Relaxed structures: HfSSe

One point defect at a time was put into HfSSe: S vacancy (site 2 of 3); Se vacancy (site 2 of 3); Cu interstitial. The perfect cell has 36 atoms. Its lattice was held, and the atoms relaxed.

A neutral S vacancy (site 2 of 3) in HfSSe (P3m1), 36-atom cell, spin-polarized, relaxed in PBE+D3(BJ) (GPAW):
{"group": "P3m1", "cell": {"a": 7.325, "c": 17.771}, "sites": [["Hf", "1c", "2/3", "1/3", 0.0108], ["Hf", "1c", "2/3", "1/3", 0.3282], ["Hf", "1c", "2/3", "1/3", 0.6644], ["Hf", "3d", 0.1666, 0.3332, 0.6642], ["Hf", "3d", 0.1667, 0.3335, 0.3305], ["Hf", "3d", 0.171, 0.342, 0.0083], ["S", "1a", 0, 0, 0.4112], ["S", "1b", "1/3", "2/3", 0.25], ["S", "3d", 0.003, 0.5015, 0.0899], ["S", "3d", 0.3309, 0.1654, 0.2488], ["S", "3d", 0.501, 0.0021, 0.4103], ["Se", "1a", 0, 0, 0.755], ["Se", "1b", "1/3", "2/3", 0.5738], ["Se", "1b", "1/3", "2/3", 0.9159], ["Se", "3d", 0.3307, 0.1653, 0.9196], ["Se", "3d", 0.3336, 0.1668, 0.5738], ["Se", "3d", 0.5, 0, 0.7552]]}

A neutral Se vacancy (site 2 of 3) in HfSSe (P3m1), 36-atom cell, spin-polarized, relaxed in PBE+D3(BJ) (GPAW):
{"group": "P3m1", "cell": {"a": 7.325, "c": 17.771}, "sites": [["Hf", "1b", "1/3", "2/3", 0.0083], ["Hf", "1b", "1/3", "2/3", 0.3302], ["Hf", "1b", "1/3", "2/3", 0.6653], ["Hf", "3d", 0.3332, 0.1666, 0.3305], ["Hf", "3d", 0.3334, 0.1667, 0.6636], ["Hf", "3d", 0.3415, 0.1708, 0.0116], ["S", "1a", 0, 0, 0.2497], ["S", "1c", "2/3", "1/3", 0.0914], ["S", "1c", "2/3", "1/3", 0.4111], ["S", "3d", 0.1657, 0.3313, 0.0872], ["S", "3d", 0.1668, 0.3337, 0.411], ["S", "3d", 0.5001, 0.0002, 0.2495], ["Se", "1a", 0, 0, 0.5731], ["Se", "1c", "2/3", "1/3", 0.7542], ["Se", "3d", 0.0015, 0.5007, 0.5738], ["Se", "3d", 0.1657, 0.3313, 0.7552], ["Se", "3d", 0.5017, 0.0034, 0.9171]]}

A neutral Cu interstitial in HfSSe (P3m1), 36-atom cell, relaxed in PBE+D3(BJ) (GPAW):
{"group": "P3m1", "cell": {"a": 7.325, "c": 17.771}, "sites": [["Cu", "1a", 0, 0, 0.8359], ["Hf", "1a", 0, 0, 0.0101], ["Hf", "1a", 0, 0, 0.3304], ["Hf", "1a", 0, 0, 0.663], ["Hf", "3d", 0, 0.5, 0.3305], ["Hf", "3d", 0.0037, 0.5018, 0.6625], ["Hf", "3d", 0.5018, 0.0035, 0.0112], ["S", "1b", "1/3", "2/3", 0.0891], ["S", "1b", "1/3", "2/3", 0.4113], ["S", "1c", "2/3", "1/3", 0.2499], ["S", "3d", 0.1667, 0.3335, 0.2499], ["S", "3d", 0.3313, 0.1656, 0.09], ["S", "3d", 0.3333, 0.1667, 0.4112], ["Se", "1b", "1/3", "2/3", 0.7548], ["Se", "1c", "2/3", "1/3", 0.5734], ["Se", "1c", "2/3", "1/3", 0.9179], ["Se", "3d", 0.1658, 0.3316, 0.5723], ["Se", "3d", 0.1694, 0.3387, 0.9176], ["Se", "3d", 0.3384, 0.1692, 0.755]]}
